Relaxed structures: VMnAg5

Shear strain was applied to VMnAg5 between [010] and [001]. The strain is the decrease of the right angle between them, in hundredths of a radian. Indices refer to the conventional cell of the ordered crystal (Cm). Only the atoms relaxed in the strained cells.

VMnAg5 (Cm), +1.12% shear strain between [010] and [001], spin-polarized, not the ground state, relaxed in PBEsol:
7
Lattice="-1.9658 0.5536 -4.4786 1.9721 0.5757 -4.4786 -0.0357 -6.3765 0.0003" pbc="T T T"
Ag 0.007 1.123 -8.949
Ag -0.016 -2.652 -7.703
Ag -0.001 -0.112 -6.379
V -0.021 -3.919 -5.141
Mn -0.007 -1.327 -3.821
Ag -0.029 -5.14 -2.575
Ag -0.014 -2.584 -1.259

VMnAg5 (Cm), +2.25% shear strain between [010] and [001], spin-polarized, not the ground state, relaxed in PBEsol:
7
Lattice="-1.9626 0.5425 -4.4786 1.9753 0.5869 -4.4786 -0.0716 -6.3765 0.0003" pbc="T T T"
Ag 0.014 1.123 -8.949
Ag -0.031 -2.652 -7.703
Ag -0.002 -0.112 -6.379
V -0.043 -3.919 -5.141
Mn -0.015 -1.327 -3.821
Ag -0.059 -5.14 -2.575
Ag -0.028 -2.584 -1.259

VMnAg5 (Cm), +3.38% shear strain between [010] and [001], spin-polarized, not the ground state, relaxed in PBEsol:
7
Lattice="-1.9594 0.5314 -4.4786 1.9785 0.598 -4.4786 -0.1076 -6.3765 0.0003" pbc="T T T"
Ag 0.021 1.123 -8.949
Ag -0.047 -2.652 -7.703
Ag -0.003 -0.113 -6.379
V -0.064 -3.919 -5.141
Mn -0.022 -1.327 -3.821
Ag -0.088 -5.14 -2.575
Ag -0.043 -2.585 -1.259
